Relaxed structures from a DFT study of Mo on Te's site in TeO2 (P41212)

They can include metastable forms and reference structures, such as a clean host or a free molecule. Learned potentials proposed many of the starting structures, and made any amorphous part.

A periodic cell (MoO64Te31), relaxed in r2SCAN:
96
Lattice="0 9.6885 -7.7035 9.6885 0 -7.7035 -9.6885 0 -7.7035" pbc="T T T"
O -1.411 9.015 -20.581
O 1.103 7.955 -19.823
Te -0.185 9.54 -19.26
Te 4.712 9.552 -19.245
O -1.728 6.002 -18.752
O -0.674 8.423 -17.821
O 4.184 8.434 -17.82
Te -2.266 7.117 -17.33
Te 2.58 7.121 -17.33
O -3.567 5.515 -16.813
O 1.308 5.49 -16.823
O -0.995 1.789 -15.929
O -1.128 6.574 -15.923
O 3.685 6.592 -15.896
Te -4.701 4.978 -15.401
Te 0.141 4.964 -15.435
O 1.705 3.595 -14.876
O -3.099 3.655 -14.894
O -3.132 8.508 -14.913
O 1.72 8.516 -14.861
O -7.95 8.668 -14.888
O 6.39 8.446 -14.815
O 5.531 6.026 -13.961
O -4.182 6.084 -13.975
O 0.688 6.054 -14.007
O 0.595 1.189 -13.854
Te -2.571 2.545 -13.469
Te -2.537 7.435 -13.476
Te 2.264 7.367 -13.467
Te -7.446 7.461 -13.534
Te 2.327 2.591 -13.414
Te 7.113 7.402 -13.444
O -1.273 9.017 -13.077
O -1.233 4.119 -12.988
O -6.078 4.171 -12.969
O 3.582 4.153 -12.977
O -6.096 9.025 -12.952
O 3.548 8.982 -12.935
O -3.665 3.129 -12.053
O 6.016 3.102 -12.097
O 1.197 3.124 -12.006
O 1.12 7.774 -12.031
O 5.951 7.817 -12.013
O -3.653 7.956 -12.039
Te -0.14 4.697 -11.568
Te 4.741 4.693 -11.558
Te -4.945 4.758 -11.606
Te 4.731 9.499 -11.566
Te -0.271 9.315 -11.445
O -6.454 1.249 -11.11
O -6.564 6.02 -11.054
O -1.775 6.015 -11.124
O 3.152 6.006 -11.057
O -1.751 1.188 -11.045
O 3.107 1.168 -11.047
O 4.191 3.568 -10.163
O 9.039 3.57 -10.167
O -5.46 3.645 -10.138
O -0.699 3.604 -10.139
O 4.128 8.457 -10.115
Te -6.998 2.376 -9.717
Te 7.452 2.248 -9.593
Te -2.289 2.293 -9.623
Te 2.569 2.28 -9.619
Te -2.255 7.093 -9.648
Te 2.574 7.1 -9.641
O -8.391 0.665 -9.214
O 1.316 5.46 -9.168
O -3.627 5.611 -9.18
O -3.555 0.665 -9.121
O 1.308 0.662 -9.116
O 6.193 0.666 -8.999
O -5.983 1.764 -8.256
O -1.166 6.334 -8.342
O -1.144 1.76 -8.229
O 3.724 1.781 -8.224
O 3.684 6.594 -8.207
O -0.828 8.834 -7.989
Te -4.688 0.146 -7.709
Te 4.963 0.148 -7.664
Te 0.161 0.16 -7.697
Mo -9.358 0.352 -7.748
Te 0.214 4.914 -7.735
Te -4.691 4.995 -7.72
O -3.073 3.679 -7.239
O 1.855 3.711 -7.196
O 0.704 1.347 -6.353
O 0.695 6.154 -6.392
O -4.148 1.274 -6.3
O 5.487 1.258 -6.229
Te 2.305 2.537 -5.787
Te -2.536 2.57 -5.802
O -1.247 4.174 -5.29
O 1.201 3.129 -4.38
Te -0.123 4.694 -3.871
O -1.783 1.115 -3.3

A periodic cell (MoO64Te31, charge -2), relaxed in r2SCAN:
96
Lattice="0 9.6885 -7.7035 9.6885 0 -7.7035 -9.6885 0 -7.7035" pbc="T T T"
O -1.219 8.844 -20.605
O 1.19 7.764 -19.428
Te -0.08 9.408 -19.225
Te 4.72 9.543 -19.223
O -1.767 6.074 -18.768
O 4.208 8.37 -17.837
O -0.727 8.451 -17.728
Te -2.332 7.144 -17.32
Te 2.598 7.076 -17.294
O -3.64 5.533 -16.821
O 1.215 5.54 -16.79
O -1.234 6.569 -15.899
O -6.015 6.672 -15.898
O -1.244 1.979 -15.818
O 3.673 6.612 -15.782
O -7.827 9.092 -15.777
Te -4.759 5.033 -15.384
Te 0.091 4.964 -15.405
Te 4.996 5.035 -15.415
O -3.178 3.713 -14.883
O 1.693 3.671 -14.874
O -3.172 8.546 -14.935
O 6.471 8.452 -14.817
O 1.712 8.555 -14.827
O 0.698 1.222 -14.008
O -4.174 6.14 -13.992
O 0.645 6.102 -14.01
O 5.501 6.023 -13.902
Te -2.516 2.541 -13.569
Te 2.254 2.535 -13.474
Te 2.233 7.376 -13.454
Te -2.56 7.464 -13.515
Te -7.48 7.44 -13.389
Te 7.119 7.37 -13.425
O -1.303 9.091 -13.105
O -1.199 4.171 -13.04
O 3.519 4.177 -12.959
O -6.023 4.043 -12.858
O 3.524 9.012 -12.911
O -6.094 9.052 -12.931
O -3.539 3.12 -12.089
O 5.94 3.071 -12.14
O 1.149 3.058 -12.038
O 1.076 7.792 -12.038
O 5.981 7.914 -12.022
O -3.629 7.974 -12.045
Te -4.836 4.702 -11.571
Te -0.126 4.684 -11.58
Te 4.684 4.681 -11.566
Te 9.518 4.716 -11.587
Te 4.685 9.566 -11.541
Te -0.355 9.336 -11.441
O -1.714 1.115 -11.083
O -6.52 1.288 -11.079
O -1.72 6.002 -11.07
O 3.099 1.125 -11.005
O 3.148 5.991 -11.026
O -6.474 5.772 -10.765
O 4.145 3.542 -10.156
O -0.695 3.567 -10.179
O 8.907 3.652 -10.168
O -5.119 3.526 -10.115
O 4.09 8.482 -10.122
Te -6.974 2.555 -9.752
Te -2.283 2.251 -9.708
Te 2.561 2.264 -9.606
Te 7.368 2.317 -9.591
Te 2.533 7.108 -9.626
Te -2.162 7.174 -9.637
O -8.692 1.504 -9.436
O -3.66 0.675 -9.174
O 1.266 0.631 -9.128
O 1.348 5.439 -9.077
O -3.579 5.713 -9.092
O 6.096 0.653 -9.044
O -0.801 9.096 -8.367
O -1.19 1.701 -8.271
O -6.11 1.772 -8.259
O -1.049 6.468 -8.317
O 3.669 1.743 -8.182
Mo -9.195 0.471 -8.007
Te 4.976 0.109 -7.653
Te -4.78 0.175 -7.745
Te 0.122 0.15 -7.7
Te 0.194 4.904 -7.675
O -3.072 3.702 -7.253
O 1.861 3.724 -7.15
O -4.196 1.313 -6.364
O 0.652 1.383 -6.389
O 5.53 1.25 -6.251
O 0.594 6.01 -6.228
Te 2.271 2.52 -5.758
Te -2.588 2.569 -5.825
O -1.33 4.177 -5.265
O 1.132 3.131 -4.385
O -1.808 1.127 -3.264

A periodic cell (MoO64Te31, charge -1, atomic moments summing to 0.9 μB), relaxed in r2SCAN:
96
Lattice="0 9.6885 -7.7035 9.6885 0 -7.7035 -9.6885 0 -7.7035" pbc="T T T"
O -1.193 9.083 -20.843
O 1.15 7.956 -19.786
Te -0.147 9.569 -19.331
O -0.743 8.417 -17.963
O 4.192 8.408 -17.842
Te -2.295 7.125 -17.371
Te 2.569 7.121 -17.344
O -3.584 5.529 -16.8
O 1.279 5.502 -16.847
O -1.129 6.611 -15.979
O -1.099 1.777 -15.882
O 3.648 6.596 -15.887
Mo 0.235 0.259 -15.399
Te -4.706 4.994 -15.386
Te 0.134 4.98 -15.445
Te 4.971 4.996 -15.403
O -3.131 8.518 -14.955
O -3.115 3.689 -14.884
O 1.698 3.663 -14.892
O 6.441 8.456 -14.902
O -7.966 8.637 -14.862
O 1.735 8.579 -14.822
O -4.185 6.129 -13.989
O 0.666 6.113 -14.042
O 5.567 6.076 -13.986
O 0.663 1.33 -13.822
Te 2.229 2.529 -13.471
Te -2.548 2.55 -13.496
Te -7.429 7.448 -13.522
Te 2.26 7.373 -13.467
Te 7.15 7.432 -13.511
Te -2.529 7.465 -13.513
O -1.258 9.051 -13.12
O -6.067 4.138 -12.965
O -1.201 4.112 -13.002
O 3.615 4.221 -13.022
O -6.077 9.01 -12.971
O 3.568 8.968 -12.922
O -3.636 3.114 -12.064
O 6.016 3.113 -12.113
O -3.627 7.989 -12.064
O 6.078 7.966 -12.062
O 1.26 3.181 -11.98
O 1.121 7.778 -12.032
Te -4.95 4.714 -11.57
Te -0.129 4.693 -11.562
Te 4.717 4.698 -11.586
Te 4.702 9.56 -11.551
Te -0.3 9.312 -11.45
Te -4.972 9.549 -11.549
O 3.088 1.132 -11.055
O -6.524 1.198 -11.063
O -1.786 1.164 -11.127
O -6.574 6.009 -11.055
O -1.775 5.964 -11.064
O 7.909 5.955 -11.053
O 3.121 6.003 -11.04
O -0.675 3.549 -10.168
O 4.158 3.543 -10.2
O 9.037 3.542 -10.188
O -5.454 3.614 -10.137
O 4.178 8.418 -10.137
Te -2.303 2.274 -9.69
Te 2.561 2.279 -9.656
Te 7.437 2.243 -9.595
Te -7.119 2.288 -9.641
Te -2.288 7.061 -9.614
Te 2.57 7.133 -9.645
O -3.607 0.672 -9.169
O 1.222 5.541 -9.169
O -3.695 5.635 -9.19
O 1.284 0.644 -9.145
O -8.318 0.749 -9.107
O 6.115 0.676 -9.058
O -1.191 1.71 -8.289
O -0.814 8.778 -8.315
O -5.971 1.797 -8.215
O 3.69 1.768 -8.233
O -1.299 6.26 -8.24
O 3.649 6.595 -8.205
Te 4.943 0.148 -7.688
Te -4.715 0.167 -7.726
Te 0.158 0.165 -7.706
Te 0.197 4.918 -7.709
O -3.1 3.688 -7.255
O 1.894 3.773 -7.199
O 0.665 1.426 -6.428
O 0.67 6.154 -6.364
O -4.13 1.264 -6.313
O 5.492 1.252 -6.26
Te -2.548 2.587 -5.82
Te 2.295 2.565 -5.797
O -1.261 4.191 -5.309
O 1.176 3.155 -4.412
Te -0.147 4.702 -3.872
O -1.82 1.094 -3.305

A periodic cell (MoO64Te31, charge +1, atomic moments summing to 0.7 μB), relaxed in r2SCAN:
96
Lattice="0 9.6885 -7.7035 9.6885 0 -7.7035 -9.6885 0 -7.7035" pbc="T T T"
O -1.289 8.981 -20.625
O 1.133 7.854 -19.72
Te 4.653 9.542 -19.291
Te -0.179 9.536 -19.225
O -1.743 6.008 -18.753
O 4.144 8.422 -17.867
O -0.679 8.435 -17.788
Te -2.282 7.114 -17.325
Te 2.575 7.12 -17.325
O -3.594 5.52 -16.831
O 1.274 5.508 -16.839
O -1.16 6.555 -15.914
O 3.703 6.591 -15.915
O 8.526 9.675 -15.583
Te -4.712 4.98 -15.413
Te 0.164 4.999 -15.407
O -3.089 3.691 -14.916
O 1.8 3.73 -14.881
O 6.359 8.42 -14.852
O -3.11 8.505 -14.932
O 1.777 8.537 -14.932
O -8.128 8.402 -14.831
O 0.65 1.372 -14.031
O -4.178 6.089 -13.984
O 0.682 6.135 -14.004
O 5.536 6.013 -13.913
Te -2.572 2.566 -13.5
Te -2.572 7.405 -13.492
Te 2.313 7.416 -13.516
Te 7.087 7.396 -13.467
Te 2.4 2.728 -13.408
Te -7.426 7.295 -13.383
O -6.099 4.181 -12.962
O -1.265 4.16 -12.959
O 3.598 4.261 -12.959
O -6.201 8.979 -12.976
O -1.25 8.992 -13.038
O 3.584 9.028 -12.979
O -3.682 3.094 -12.083
O 5.942 3.105 -12.116
O -3.707 7.96 -12.099
O 1.187 7.963 -12.107
O 1.208 3.191 -12.036
O 5.976 7.899 -12.021
Te -4.939 4.739 -11.599
Te -0.131 9.506 -11.614
Te 4.723 9.532 -11.564
Te -0.173 4.746 -11.543
Te 4.766 4.732 -11.519
O -6.554 1.204 -11.062
O 3.093 1.193 -11.052
O -6.567 5.994 -11.055
O -1.716 1.169 -11.046
O -1.798 5.988 -11.037
O 3.128 6.021 -11.048
O 8.967 3.555 -10.16
O -0.619 8.337 -10.24
O -5.42 3.6 -10.145
O -0.663 3.591 -10.131
O 4.175 3.603 -10.144
O 4.149 8.452 -10.132
Te -7 2.414 -9.697
Te 7.422 2.183 -9.649
Te -2.255 2.295 -9.621
Te 2.553 2.307 -9.627
Te 2.576 7.111 -9.631
Te -2.236 7.161 -9.614
O 6.049 0.655 -9.154
O -3.555 0.679 -9.129
O 1.278 0.689 -9.131
O -8.552 0.849 -9.124
O 1.295 5.51 -9.108
O -3.538 5.556 -9.082
O -6.023 1.733 -8.244
O -1.135 1.751 -8.21
O 3.678 1.797 -8.206
O -1.103 6.607 -8.215
O 3.687 6.608 -8.194
Te -4.681 0.132 -7.727
Te 0.159 0.14 -7.718
Te 4.936 0.153 -7.71
Te -4.663 4.979 -7.697
Te 0.145 4.976 -7.711
Mo -9.199 0.181 -7.616
O -3.088 3.646 -7.231
O 1.74 3.676 -7.201
O -4.174 1.242 -6.296
O 0.693 1.252 -6.287
O 5.538 1.266 -6.307
O 0.682 6.045 -6.246
Te 2.274 2.55 -5.791
Te -2.571 2.552 -5.777
O -1.298 4.155 -5.27
O 1.156 3.094 -4.374
Te -0.163 4.683 -3.86
O -1.817 1.12 -3.434

A periodic cell (MoO32Te15, charge +2), relaxed in r2SCAN:
48
Lattice="-9.6885 0 0 0 -9.6885 0 -4.8443 -4.8443 7.7035" pbc="T T T"
Te -4.708 -9.567 0.008
Te -9.546 -4.78 0.015
Te -4.691 -4.687 0.017
O -8.466 -1.336 0.445
O -3.116 -6.042 0.504
O -3.152 -1.229 0.481
O -7.916 -6.052 0.583
O -9.045 -8.57 1.219
O -4.151 -8.466 1.429
O -9.035 -3.711 1.495
O -4.176 -3.628 1.475
Te -7.564 -2.331 1.88
Te -2.593 -2.3 1.944
Te -2.608 -7.118 1.967
Te -7.298 -7.044 2.055
O -6.264 -10.372 2.444
O -10.985 -10.333 2.384
O -11.063 -5.494 2.488
O -6.116 -5.558 2.578
O -8.626 -11.477 3.32
O -3.734 -11.46 3.344
O -8.617 -6.674 3.331
O -3.765 -6.63 3.395
Te -9.832 -9.766 3.749
Te -5.068 -9.911 3.842
Te -9.87 -5.01 3.86
Te -4.92 -4.969 3.942
O -6.633 -3.722 4.284
O -11.357 -3.55 4.347
O -11.441 -8.588 4.356
O -6.524 -8.417 4.41
O -5.615 -11.03 5.277
O -10.208 -10.852 5.273
O -10.46 -6.102 5.272
O -5.333 -5.876 5.571
Te -7.192 -12.384 5.749
Te -11.739 -12.029 5.73
Te -11.986 -7.472 5.779
Te -7.126 -7.434 5.893
O -8.454 -4.268 6.235
O -13.247 -9.096 6.322
O -8.405 -8.946 6.31
O -13.149 -4.072 6.351
O -6.064 -13.234 7.08
O -10.746 -12.728 7.159
O -10.856 -7.948 7.21
O -5.978 -8.02 7.265
Mo -14.261 -14.332 7.521

A periodic cell (MoO64Te31, charge +2), relaxed in r2SCAN:
96
Lattice="0 9.6885 -7.7035 9.6885 0 -7.7035 -9.6885 0 -7.7035" pbc="T T T"
O -1.292 9.083 -20.764
O 1.037 7.884 -19.789
Te -0.202 9.569 -19.295
O -1.75 5.962 -18.718
O 4.078 8.441 -17.897
O -0.738 8.466 -17.879
Te 2.555 7.126 -17.352
Te -2.281 7.113 -17.329
O -3.598 5.511 -16.844
O 1.291 5.489 -16.806
O 3.714 6.624 -15.952
O -1.136 6.592 -15.92
Te -4.714 4.962 -15.427
Te 0.155 5.019 -15.384
Te 5.027 5.044 -15.408
O -8.488 8.357 -14.958
O -3.072 3.674 -14.95
O 1.775 3.694 -14.867
O 6.6 8.494 -14.95
O -3.097 8.554 -14.862
O 1.738 8.556 -14.873
O 0.667 1.148 -14.188
O -4.174 6.062 -13.997
O 0.683 6.138 -13.964
O 5.522 6.141 -13.973
Te -2.569 2.601 -13.485
Te -7.591 7.351 -13.518
Te -2.597 7.401 -13.451
Te 2.282 7.448 -13.453
Te 7.148 7.428 -13.486
Te 2.423 2.716 -13.407
O -6.135 4.209 -12.993
O 3.629 4.21 -12.953
O -6.28 9.021 -13.042
O 3.564 9.062 -12.96
O -1.312 4.233 -12.929
O -1.253 8.907 -12.816
O -3.731 3.142 -12.119
O 1.152 3.128 -12.092
O -3.803 7.91 -12.102
O 6.014 7.957 -12.071
O 5.999 3.071 -12.029
O 1.181 7.956 -11.986
Te -4.961 4.822 -11.676
Te -5.098 9.523 -11.649
Te 4.742 9.559 -11.57
Te 9.52 4.621 -11.487
Te 4.78 4.71 -11.488
Te -0.143 4.754 -11.547
Te -0.102 9.545 -11.485
O -1.736 1.213 -11.09
O 3.059 1.2 -11.078
O -6.469 1.299 -11.07
O -6.609 6.01 -11.094
O 3.142 5.978 -11.03
O -1.63 6.163 -10.999
O -5.38 3.715 -10.153
O 4.145 8.464 -10.157
O 8.989 3.453 -10.09
O -0.689 3.628 -10.133
O 4.2 3.572 -10.123
O -0.502 8.643 -9.829
Te 7.341 2.156 -9.666
Te -6.881 2.518 -9.706
Te -2.265 2.297 -9.631
Te 2.546 2.267 -9.614
Te 2.586 7.107 -9.638
Te -2.257 7.161 -9.526
O 6.038 0.615 -9.199
O -3.51 0.656 -9.132
O 1.272 0.672 -9.122
O -8.303 0.754 -9.054
O 1.267 5.523 -9.085
O -3.514 5.599 -9.109
O 8.463 1.297 -8.319
O -5.891 1.85 -8.261
O 3.688 1.723 -8.218
O -1.124 1.772 -8.229
O 3.694 6.608 -8.2
O -1.145 6.589 -8.125
Mo -9.412 0.22 -7.871
Te 4.968 0.127 -7.714
Te -4.664 0.166 -7.726
Te 0.145 0.153 -7.702
Te 0.13 4.925 -7.71
O 1.726 3.647 -7.215
O -3.092 3.718 -7.171
O 5.569 1.25 -6.329
O -4.184 1.288 -6.293
O 0.663 1.262 -6.265
O 0.644 5.968 -6.205
Te 2.264 2.538 -5.784
Te -2.564 2.563 -5.772
O -1.282 4.118 -5.215
O 1.171 3.073 -4.347
O -1.805 1.105 -3.405

A periodic cell (MoO64Te31, charge +2), relaxed in r2SCAN:
96
Lattice="0 9.6885 -7.7035 9.6885 0 -7.7035 -9.6885 0 -7.7035" pbc="T T T"
O -1.396 8.972 -20.639
O 1.051 7.879 -19.783
Te -0.179 9.531 -19.319
Te 4.625 9.538 -19.292
O -1.69 6.028 -18.716
O 4.125 8.447 -17.83
O -0.679 8.504 -17.803
Te -2.269 7.123 -17.293
Te 2.578 7.121 -17.329
O -3.532 5.51 -16.822
O 1.303 5.467 -16.805
O -1.112 6.617 -15.896
O 3.69 6.592 -15.897
Te -4.683 4.951 -15.452
Te 0.076 9.672 -15.506
Te 0.148 4.965 -15.411
O 1.737 8.425 -14.994
O 1.659 3.561 -14.913
O -3.081 3.677 -14.91
O -8.214 8.445 -14.921
O -3.176 8.43 -14.926
O 6.521 8.355 -14.867
O 0.581 1.073 -14.037
O -4.2 6.039 -13.978
O 0.737 6.04 -13.974
O 5.47 5.996 -13.933
Te -7.511 7.403 -13.508
Te -2.661 7.359 -13.465
Te 2.298 7.37 -13.545
Te 2.18 2.524 -13.43
Te -2.556 2.619 -13.441
Te 7.11 7.327 -13.402
O 3.446 4.111 -12.95
O -1.391 9.04 -13.023
O 3.542 9.034 -13.003
O -6.258 9.057 -12.967
O -6.139 4.235 -12.934
O -1.456 4.328 -12.798
O 1.082 8.064 -12.234
O 0.969 3.046 -12.098
O -3.802 3.091 -12.106
O 5.901 3.092 -12.099
O -3.825 7.906 -12.101
O 5.901 7.834 -12.03
Te 4.634 4.687 -11.595
Te -4.91 4.798 -11.576
Te 4.729 9.488 -11.605
Te -0.172 4.742 -11.479
Te 9.537 4.697 -11.531
O -1.72 1.216 -11.072
O -6.452 1.342 -11.138
O 3.011 6.013 -11.081
O 3.065 1.191 -11.018
O -6.534 6.005 -11.047
O -1.476 6.313 -10.821
O 4.056 8.489 -10.157
O -0.742 3.65 -10.052
O 4.135 3.621 -10.121
O 9.035 3.568 -10.102
O -5.4 3.695 -10.113
Te 7.474 2.212 -9.66
Te -6.933 2.442 -9.693
Te -2.267 2.234 -9.591
Te 2.599 2.302 -9.572
Te 2.533 7.102 -9.624
Te -2.306 7.124 -9.331
O -8.24 0.718 -9.161
O -3.504 0.585 -9.123
O 6.229 0.593 -9.107
O -3.617 5.58 -9.137
O 1.32 0.683 -8.977
O 1.217 5.525 -9.047
O -0.695 8.726 -8.795
O 8.674 1.648 -8.28
O -5.868 1.814 -8.281
O 3.706 6.577 -8.255
O -1.113 1.662 -8.191
O 3.811 1.776 -8.228
Mo -9.386 0.225 -7.947
O -1.319 6.321 -7.947
Te -4.702 0.128 -7.741
Te 5.035 0.144 -7.718
Te -4.722 4.952 -7.697
Te 0.137 4.878 -7.645
O 1.782 3.547 -7.17
O -3.118 3.657 -7.228
O -4.158 1.207 -6.296
O 5.625 1.216 -6.286
O 0.708 5.964 -6.208
O 0.561 0.942 -6.08
Te -2.619 2.555 -5.772
Te 2.464 2.641 -5.68
O -1.306 4.142 -5.206
Te 0.016 0.077 -4.37
O 1.178 3.042 -4.368
O -1.692 1.179 -3.427

A periodic cell (MoO32Te15, charge +2), relaxed in r2SCAN:
48
Lattice="-9.6885 0 0 0 -9.6885 0 -4.8443 -4.8443 7.7035" pbc="T T T"
Te -9.519 -4.672 0.006
Te -4.639 -4.623 0.002
Mo -9.43 -9.356 0.126
O -3.053 -5.957 0.501
O -3.12 -1.103 0.455
O -7.856 -5.906 0.562
O -8.389 -1.174 0.612
O -4.172 -8.362 1.403
O -8.97 -8.298 1.394
O -4.076 -3.51 1.423
O -9.029 -3.582 1.481
Te -2.567 -7.073 1.94
Te -7.496 -2.282 1.95
Te -2.533 -2.219 1.857
Te -7.176 -6.881 2.015
O -10.752 -10.178 2.199
O -6.158 -10.37 2.445
O -10.923 -5.524 2.457
O -5.976 -5.376 2.463
O -3.555 -11.325 3.321
O -8.527 -11.424 3.412
O -8.39 -6.472 3.381
O -3.694 -6.544 3.367
Te -9.779 -9.707 3.764
Te -5.015 -9.853 3.869
Te -9.819 -4.955 3.869
Te -4.866 -4.92 3.953
O -11.43 -8.544 4.324
O -6.593 -3.705 4.339
O -6.528 -8.459 4.387
O -11.457 -3.671 4.404
O -10.308 -10.872 5.17
O -10.323 -6.136 5.243
O -5.502 -11.034 5.275
O -5.385 -5.993 5.405
Te -11.808 -12.048 5.699
Te -7.139 -12.352 5.793
Te -11.929 -7.4 5.754
Te -7.085 -7.369 5.814
O -8.477 -4.164 6.215
O -13.25 -8.966 6.294
O -8.401 -8.92 6.264
O -13.254 -13.73 6.535
O -10.775 -12.672 7.14
O -6.108 -13.263 7.197
O -10.841 -7.905 7.209
O -5.993 -7.943 7.25
Te -9.561 -14.331 7.7

A periodic cell (MoO64Te31, charge -2), relaxed in r2SCAN:
96
Lattice="0 9.6885 -7.7035 9.6885 0 -7.7035 -9.6885 0 -7.7035" pbc="T T T"
O -0.944 8.944 -20.903
O 1.319 7.907 -19.708
Te 0.002 9.506 -19.362
O -0.676 8.393 -17.998
O 4.188 8.392 -17.883
Te -2.269 7.169 -17.375
Te 2.599 7.135 -17.301
O 1.318 5.495 -16.779
O -3.546 5.598 -16.785
O -1.097 6.66 -15.977
O 3.666 6.67 -15.832
Te -4.637 4.981 -15.391
Te 0.12 5.008 -15.419
Mo 0.222 0.092 -15.273
O -1.21 1.02 -15.249
O 6.611 8.409 -14.959
O -3.144 8.454 -15.003
O 1.575 3.557 -14.871
O -3.008 3.712 -14.891
O -7.906 8.397 -14.839
O 1.711 8.588 -14.803
O -4.141 6.093 -13.965
O 0.642 6.107 -13.99
O 5.591 6.064 -13.973
O 1.051 1.032 -13.815
Te -2.519 2.57 -13.475
Te -7.294 7.331 -13.46
Te 7.141 7.336 -13.509
Te -2.494 7.468 -13.524
Te 2.311 2.549 -13.443
Te 2.199 7.448 -13.373
O -1.249 9.091 -13.272
O 3.383 4.409 -12.962
O -6.008 8.941 -13.009
O -6.06 4.182 -12.936
O 3.547 9.016 -12.907
O -1.31 4.276 -12.829
O 5.769 3.226 -12.419
O -3.715 3.057 -12.102
O -3.573 7.997 -12.077
O 6.094 8.074 -12.122
O 1.142 3.008 -12.031
O 1.04 7.942 -11.995
Te 4.632 4.756 -11.613
Te -4.931 9.534 -11.57
Te -0.455 9.576 -11.55
Te -4.937 4.707 -11.523
Te -0.056 4.736 -11.505
Te 4.687 9.577 -11.529
O -1.682 1.155 -11.167
O 3.113 1.121 -11.084
O 7.887 5.992 -11.061
O -6.643 1.116 -10.961
O -6.541 5.946 -10.959
O 3.037 6.064 -10.966
O -1.346 6.22 -10.821
O 9.082 3.602 -10.25
O 4.1 3.581 -10.241
O -5.464 3.534 -10.135
O -0.646 3.599 -10.11
O 4.228 8.408 -10.128
Te 7.466 2.297 -9.807
Te 2.58 2.246 -9.666
Te -2.229 2.274 -9.749
Te -7.131 2.324 -9.61
Te 2.536 7.171 -9.544
Te -1.997 7.286 -9.387
O 1.34 0.607 -9.165
O 6.102 0.575 -9.234
O -3.606 0.67 -9.202
O -3.701 5.702 -9.226
O 1.153 5.649 -9.08
O -8.547 0.864 -8.92
O -0.421 8.356 -8.584
O -1.163 1.706 -8.325
O 3.746 1.722 -8.268
O -6.034 1.747 -8.202
O 3.666 6.557 -8.165
O -1.432 6.124 -7.974
Te -4.695 0.114 -7.773
Te 5.038 0.138 -7.774
Te -4.659 5.026 -7.777
Te 0.18 0.164 -7.73
Te 0.18 4.904 -7.636
O -3.11 3.688 -7.406
O 1.99 3.758 -7.26
O 0.701 1.456 -6.482
O -4.1 1.207 -6.37
O 5.639 1.251 -6.362
O 0.723 6.042 -6.232
Te -2.604 2.617 -5.892
Te 2.324 2.593 -5.824
O -1.32 4.265 -5.32
O 1.161 3.223 -4.494
Te -0.148 4.78 -3.933
O -2.045 1.323 -3.796

A periodic cell (MoO64Te31, charge -1, atomic moments summing to 0.9 μB), relaxed in r2SCAN:
96
Lattice="0 9.6885 -7.7035 9.6885 0 -7.7035 -9.6885 0 -7.7035" pbc="T T T"
O -1.337 9.027 -20.666
O 1.116 7.947 -19.808
Te -0.17 9.537 -19.276
Te 4.714 9.542 -19.235
O -1.747 5.989 -18.747
O -0.696 8.407 -17.86
O 4.186 8.412 -17.816
Te -2.281 7.114 -17.331
Te 2.567 7.107 -17.326
O -3.569 5.509 -16.801
O 1.283 5.488 -16.823
O -1.056 1.775 -15.897
O -1.138 6.588 -15.924
O 3.654 6.581 -15.875
Te 0.129 4.949 -15.43
Te -4.703 4.978 -15.393
Te 4.964 4.975 -15.409
O 1.677 3.6 -14.88
O -3.106 3.656 -14.878
O -3.124 8.504 -14.912
O -7.923 8.624 -14.894
O 6.393 8.446 -14.833
O 1.708 8.52 -14.84
O 5.536 6.026 -13.97
O -4.185 6.096 -13.982
O 0.67 6.052 -14.008
O 0.665 1.262 -13.805
Te -2.561 2.525 -13.475
Te -7.436 7.442 -13.524
Te -2.54 7.431 -13.478
Te 2.249 7.353 -13.459
Te 7.115 7.402 -13.46
Te 2.236 2.506 -13.439
O -1.266 9.02 -13.084
O -6.068 4.138 -12.951
O -1.219 4.093 -12.987
O 3.57 4.179 -12.983
O -6.089 9.006 -12.945
O 3.542 8.967 -12.923
O 6.008 3.1 -12.105
O -3.65 3.098 -12.047
O 1.209 3.124 -11.977
O 1.109 7.764 -12.024
O 5.987 7.86 -12.022
O -3.642 7.961 -12.034
Te -4.948 4.708 -11.553
Te -0.133 4.671 -11.558
Te 4.705 4.692 -11.58
Te 4.702 9.523 -11.552
Te -0.285 9.313 -11.435
O -6.485 1.225 -11.095
O -1.769 1.155 -11.057
O -1.782 5.968 -11.084
O 3.096 1.138 -11.036
O -6.574 6.004 -11.039
O 3.129 6.021 -11.044
O 4.162 3.561 -10.17
O 9.034 3.552 -10.176
O -5.456 3.618 -10.112
O -0.696 3.568 -10.139
O 4.134 8.452 -10.107
Te -7.111 2.267 -9.655
Te 7.447 2.233 -9.584
Te -2.307 2.275 -9.639
Te 2.565 2.277 -9.627
Te -2.27 7.054 -9.621
Te 2.561 7.12 -9.629
O -8.311 0.703 -9.191
O 1.268 5.488 -9.159
O -3.677 5.611 -9.176
O 1.296 0.645 -9.118
O -3.583 0.658 -9.127
O 6.144 0.653 -9.023
O -1.242 6.255 -8.286
O -1.173 1.737 -8.241
O -5.981 1.753 -8.224
O 3.703 1.771 -8.217
O 3.667 6.583 -8.204
O -0.837 8.768 -8.104
Te -4.712 0.145 -7.708
Te 4.942 0.137 -7.668
Te 0.152 0.156 -7.697
Mo -9.407 0.277 -7.715
Te 0.208 4.896 -7.715
O -3.094 3.662 -7.25
O 1.888 3.728 -7.194
O 0.688 1.372 -6.379
O 0.677 6.139 -6.372
O -4.146 1.253 -6.294
O 5.48 1.246 -6.238
Te 2.315 2.55 -5.781
Te -2.551 2.563 -5.804
O -1.261 4.18 -5.296
O 1.179 3.133 -4.397
Te -0.138 4.691 -3.871
O -1.802 1.09 -3.294
